Sr2Mg6Sn3 (P-62m)

The starting structure is a calculated one from the Alexandria database (agm002287547).

We optimised the atoms and lattice with plane-wave r2SCAN in our DFT code, keeping the symmetry. We then ran vdW-DF2 (VASP) on the result. For comparison we relaxed it with PBEsol (our DFT code) and the machine-learned potential PET-MAD-S 1.6.

Computing times, on virtual CPUs of a shared AMD EPYC server
Method | k-points | One run
r2SCAN (our DFT code) | 4×4×7 | 64 s on 1 CPU
r2SCAN (VASP) | 4×4×7 | not given
PBEsol (our DFT code) | 4×4×7 | 35 s on 1 CPU
vdW-DF2 (VASP) | 4×4×7 | not given
r2SCAN+rVV10 (our DFT code) | 4×4×7 | 70 s on 1 CPU
HSE06 (our DFT code) | 4×4×7 | 1.7 min on 6 CPUs
PET-MAD-S 1.6 | n/a | under 1 s on 1 CPU
One run is the wall time to compute the 11-atom cell from scratch, at fixed geometry with those k-points, plus any analysis of its bands, orbitals and charges, which differs between methods.

vdW-DF2 is the second nonlocal van der Waals functional, made for molecules. The density of states is a broadened average over interpolated bands, and can be 20% or more from the value at the Fermi level itself.

Property | r2SCAN | PBEsol | PET-MAD-S 1.6 | vdW-DF2
Formation energy (eV/atom) | −0.384 | −0.349 | −0.381 | n/a
Volume per atom (Å³) | 28.21 | 27.51 | 28.21 | n/a
Bulk modulus (GPa) | n/a | 37 | 34 | n/a
Density of states within 0.4 eV of E_F (states/eV per atom) | 0.29 | 0.34 | n/a | 0.33
Shear modulus (GPa) | n/a | 24 | 23 | n/a
Debye temperature from elasticity (K) | n/a | 276 | 271 | n/a
Highest phonon at Γ (cm⁻¹) | n/a | 283 | 285 | n/a

It has no band gap in r2SCAN. It has none in HSE06 either.

At 0 K, PBEsol finds no imaginary vibration at the zone centre.

The crystal is hexagonal (P-62m). Its primitive cell in fractional coordinates:
a, b, c = 8.681, 8.681, 4.754 Å; α, β, γ = 90°, 90°, 120°
Mg 0.1978 0 0
Mg 0.8022 0.8022 0
Mg 0 0.1978 0
Mg 0.7118 0 0.5
Mg 0.2882 0.2882 0.5
Mg 0 0.7118 0.5
Sr 0.3333 0.6667 0
Sr 0.6667 0.3333 0
Sn 0.3773 0 0.5
Sn 0.6227 0.6227 0.5
Sn 0 0.3773 0.5